Monoclinic Ac4N2O3 from first principles

This crystal was derived from Ac4N2S3 (C2/m) by replacing S by O.

Method
Structure relaxed by PBEsol in our DFT code. Also run on that structure: TASK (VASP). Relaxed separately: the hybrid HSE06 (our DFT code) and r2SCAN (our DFT code).

Computing times, on virtual CPUs of a shared AMD EPYC server
Method | k-points | One run
PBEsol (our DFT code) | 6×6×6 | 2.3 min on 1 CPU
r2SCAN (our DFT code) | 6×6×6 | 1.8 min on 1 CPU
TASK (VASP) | 6×6×6 | not given
HSE06 (our DFT code) | 4×4×4 | 2 min on 4 CPUs
One run is the wall time to compute the 9-atom cell from scratch, at fixed geometry with those k-points, plus any analysis of its bands, orbitals and charges, which differs between methods. Semilocal runs correct the energies, forces and stresses of HSE06 (our DFT code) for a coarse k-mesh, and a single run's time leaves them out.

Spin-orbit coupling is left out of the properties listed below, though the crystal holds Ac. TASK is a meta-GGA for band gaps, whose exchange depends strongly on the kinetic energy density, with LDA correlation. The HSE06 k-mesh is coarse, which can put its gap about 0.05 eV off.

Structure
The crystal is monoclinic (C2/m). Its primitive cell in fractional coordinates:
a, b, c = 3.806, 6.574, 8.197 Å; α, β, γ = 81.07°, 103.42°, 106.83°
N 0.6439 0.9316 0.3563
N 0.3561 0.0684 0.6437
O 0 0 0
O 0.8129 0.4588 0.167
O 0.1871 0.5412 0.833
Ac 0.7438 0.8267 0.6608
Ac 0.2562 0.1733 0.3392
Ac 0.5816 0.2751 0.888
Ac 0.4184 0.7249 0.112

Properties
Property | PBEsol | HSE06 | r2SCAN | TASK
Band gap (eV) | 1.44 | 2.48 | 1.80 | 2.86
Formation energy (eV/atom) | −2.273 | −2.287 | −2.470 | n/a
Volume per atom (Å³) | 21.12 | 21.59 | 21.75 | n/a
Mean static permittivity | n/a | n/a | 28.2 | n/a
Bulk modulus (GPa) | 79 | n/a | 79 | n/a
Harmonic-mean electron mass (m_e) | n/a | 0.487 | 0.519 | 0.899
Harmonic-mean hole mass (m_e) | n/a | 2.31 | 2.41 | n/a

In PBEsol the gap is indirect; the valence edge is mainly N p. The machine-learned potential SevenNet-l3i5+D3(BJ) has no result, as it relaxes the parent to another structure.

Stability
At 0 K, PBEsol finds no imaginary vibration at the zone centre.